Relaxed structures: Pt2Si3

The amount of Pb in Pt2Si3 was varied, by putting it in place of one Pt atom in cells of 40 and 10 atoms. In each cell the atoms and the lattice relaxed.

Pt2Si3 (P63/mmc), relaxed in revTPSS (VASP):
{"group": "P6_3/mmc", "cell": {"a": 3.895, "c": 11.983}, "sites": [["Pt", "4f", "1/3", "2/3", 0.1376], ["Si", "2b", 0, 0, 0.25], ["Si", "4f", "1/3", "2/3", 0.5649]]}

Pb substituting for Pt in Pt2Si3 (P63/mmc), 6.25% Pb, relaxed in r2SCAN (our DFT code):
{"group": "P3m1", "cell": {"a": 7.926, "c": 12.041}, "sites": [["Pb", "1a", 0, 0, 0.125], ["Pt", "1a", 0, 0, 0.3522], ["Pt", "1c", "2/3", "1/3", 0.6377], ["Pt", "1c", "2/3", "1/3", 0.8651], ["Pt", "3d", 0.1651, 0.3302, 0.6344], ["Pt", "3d", 0.171, 0.3421, 0.861], ["Pt", "3d", 0.5001, 0.0002, 0.3692], ["Pt", "3d", 0.5017, 0.0033, 0.1399], ["Si", "1a", 0, 0, 0.5605], ["Si", "1a", 0, 0, 0.888], ["Si", "1b", "1/3", "2/3", 0.262], ["Si", "1b", "1/3", "2/3", 0.7359], ["Si", "1c", "2/3", "1/3", 0.0674], ["Si", "1c", "2/3", "1/3", 0.4384], ["Si", "3d", 0.0025, 0.5012, 0.5693], ["Si", "3d", 0.165, 0.3299, 0.4337], ["Si", "3d", 0.1839, 0.3678, 0.0607], ["Si", "3d", 0.3372, 0.1686, 0.7444], ["Si", "3d", 0.3546, 0.1773, 0.276], ["Si", "3d", 0.5022, 0.0044, 0.9339]]}

Pb substituting for Pt in Pt2Si3 (P63/mmc), 6.25% Pb, relaxed in PBEsol (our DFT code):
{"group": "P3m1", "cell": {"a": 7.912, "c": 11.996}, "sites": [["Pb", "1a", 0, 0, 0.1243], ["Pt", "1a", 0, 0, 0.3514], ["Pt", "1c", "2/3", "1/3", 0.6387], ["Pt", "1c", "2/3", "1/3", 0.8649], ["Pt", "3d", 0.1647, 0.3294, 0.6351], ["Pt", "3d", 0.1714, 0.3429, 0.8607], ["Pt", "3d", 0.5, 0, 0.369], ["Pt", "3d", 0.5021, 0.0043, 0.141], ["Si", "1a", 0, 0, 0.5609], ["Si", "1a", 0, 0, 0.8891], ["Si", "1b", "1/3", "2/3", 0.2617], ["Si", "1b", "1/3", "2/3", 0.7382], ["Si", "1c", "2/3", "1/3", 0.0685], ["Si", "1c", "2/3", "1/3", 0.4383], ["Si", "3d", 0.0024, 0.5012, 0.5701], ["Si", "3d", 0.1648, 0.3295, 0.433], ["Si", "3d", 0.1845, 0.3691, 0.0617], ["Si", "3d", 0.3372, 0.1686, 0.7446], ["Si", "3d", 0.3549, 0.1774, 0.273], ["Si", "3d", 0.5023, 0.0046, 0.9331]]}

Pb substituting for Pt in Pt2Si3 (P63/mmc), 6.25% Pb, relaxed in HSE06 (our DFT code):
{"group": "P3m1", "cell": {"a": 7.902, "c": 12.0}, "sites": [["Pb", "1a", 0, 0, 0.1252], ["Pt", "1a", 0, 0, 0.3512], ["Pt", "1c", "2/3", "1/3", 0.6379], ["Pt", "1c", "2/3", "1/3", 0.8647], ["Pt", "3d", 0.1648, 0.3297, 0.635], ["Pt", "3d", 0.1711, 0.3423, 0.861], ["Pt", "3d", 0.5001, 0.0002, 0.3693], ["Pt", "3d", 0.5019, 0.0037, 0.1406], ["Si", "1a", 0, 0, 0.5605], ["Si", "1a", 0, 0, 0.8869], ["Si", "1b", "1/3", "2/3", 0.2606], ["Si", "1b", "1/3", "2/3", 0.7367], ["Si", "1c", "2/3", "1/3", 0.0676], ["Si", "1c", "2/3", "1/3", 0.4385], ["Si", "3d", 0.0029, 0.5015, 0.5696], ["Si", "3d", 0.1648, 0.3296, 0.4336], ["Si", "3d", 0.1836, 0.3673, 0.0611], ["Si", "3d", 0.3379, 0.169, 0.7443], ["Si", "3d", 0.3552, 0.1776, 0.2751], ["Si", "3d", 0.5022, 0.0045, 0.9339]]}

Pb substituting for Pt in Pt2Si3 (P63/mmc), 25% Pb, relaxed in r2SCAN (our DFT code):
10
Lattice="3.8707 0 0 -1.9354 3.3522 0 0 0 14.1767" pbc="T T T"
Pb 0 2.235 2.453
Si 0 0 4.514
Pt 0 2.235 5.563
Si 1.935 1.117 6.486
Si 0 2.235 8.04
Pt 1.935 1.117 8.908
Si 0 0 10.422
Pt 1.935 1.117 11.599
Si 0 2.235 13.029
Si 1.935 1.117 14.047

Pb substituting for Pt in Pt2Si3 (P63/mmc), 25% Pb, relaxed in PBEsol (our DFT code):
10
Lattice="3.8712 0 0 -1.9356 3.3525 0 0 0 13.849" pbc="T T T"
Si 1.936 1.118 -0.001
Pb 0 2.235 2.221
Si 0 0 4.37
Pt 0 2.235 5.398
Si 1.936 1.118 6.312
Si 0 2.235 7.878
Pt 1.936 1.118 8.743
Si 0 0 10.204
Pt 1.936 1.118 11.417
Si 0 2.235 12.703

Pb substituting for Pt in Pt2Si3 (P63/mmc), 25% Pb, relaxed in LDA (GPAW):
10
Lattice="3.8488 0 0 -1.9244 3.3331 0 0 0 13.7834" pbc="T T T"
Si 1.924 1.111 0.004
Pb 0 2.222 2.233
Si 0 0 4.322
Pt 0 2.222 5.364
Si 1.924 1.111 6.28
Si 0 2.222 7.838
Pt 1.924 1.111 8.704
Si 0 0 10.155
Pt 1.924 1.111 11.36
Si 0 2.222 12.657

Pb substituting for Pt in Pt2Si3 (P63/mmc), 25% Pb, relaxed in revTPSS (VASP):
10
Lattice="3.855 0 0 -1.9275 3.3385 0 0 0 13.9813" pbc="T T T"
Pb 0 2.226 2.303
Si 0 0 4.417
Pt 0 2.226 5.459
Si 1.927 1.113 6.395
Si 0 2.226 7.936
Pt 1.927 1.113 8.825
Si 0 0 10.291
Pt 1.927 1.113 11.498
Si 0 2.226 12.823
Si 1.927 1.113 13.94

Pb substituting for Pt in Pt2Si3 (P63/mmc), 25% Pb, relaxed in HSE06 (our DFT code):
10
Lattice="3.871 0 0 -1.9355 3.3524 0 0 0 13.9672" pbc="T T T"
Pb 0 2.235 2.311
Si 0 0 4.456
Pt 0 2.235 5.462
Si 1.935 1.117 6.375
Si 0 2.235 7.943
Pt 1.935 1.117 8.793
Si 0 0 10.248
Pt 1.935 1.117 11.468
Si 0 2.235 12.846
Si 1.935 1.117 13.901
